Relaxed structures: KLi3Ta4O12

In KLi3Ta4O12, every K atom was replaced by Na, Rb or Cs. Each began in the structure of KLi3Ta4O12, and the atoms and the lattice relaxed within its symmetry.

KLi3Ta4O12 (Im-3), relaxed in vdW-DF-cx (SIESTA):
{"group": "Im-3", "cell": {"a": 7.62}, "sites": [["K", "2a", 0, 0, 0], ["Li", "6b", 0, 0, 0.5], ["O", "24g", 0, 0.2999, 0.193], ["Ta", "8c", 0.25, 0.25, 0.25]]}

NaLi3Ta4O12 (Im-3), relaxed in r2SCAN (VASP):
{"group": "Im-3", "cell": {"a": 7.564}, "sites": [["Li", "6b", 0, 0, 0.5], ["Na", "2a", 0, 0, 0], ["O", "24g", 0, 0.2999, 0.1886], ["Ta", "8c", 0.25, 0.25, 0.25]]}

RbLi3Ta4O12 (Im-3), relaxed in r2SCAN (VASP):
{"group": "Im-3", "cell": {"a": 7.661}, "sites": [["Li", "6b", 0, 0, 0.5], ["O", "24g", 0, 0.3001, 0.1968], ["Rb", "2a", 0, 0, 0], ["Ta", "8c", 0.25, 0.25, 0.25]]}

CsLi3Ta4O12 (Im-3), relaxed in vdW-DF-cx (SIESTA):
{"group": "Im-3", "cell": {"a": 7.732}, "sites": [["Cs", "2a", 0, 0, 0], ["Li", "6b", 0, 0, 0.5], ["O", "24g", 0, 0.3004, 0.2032], ["Ta", "8c", 0.25, 0.25, 0.25]]}
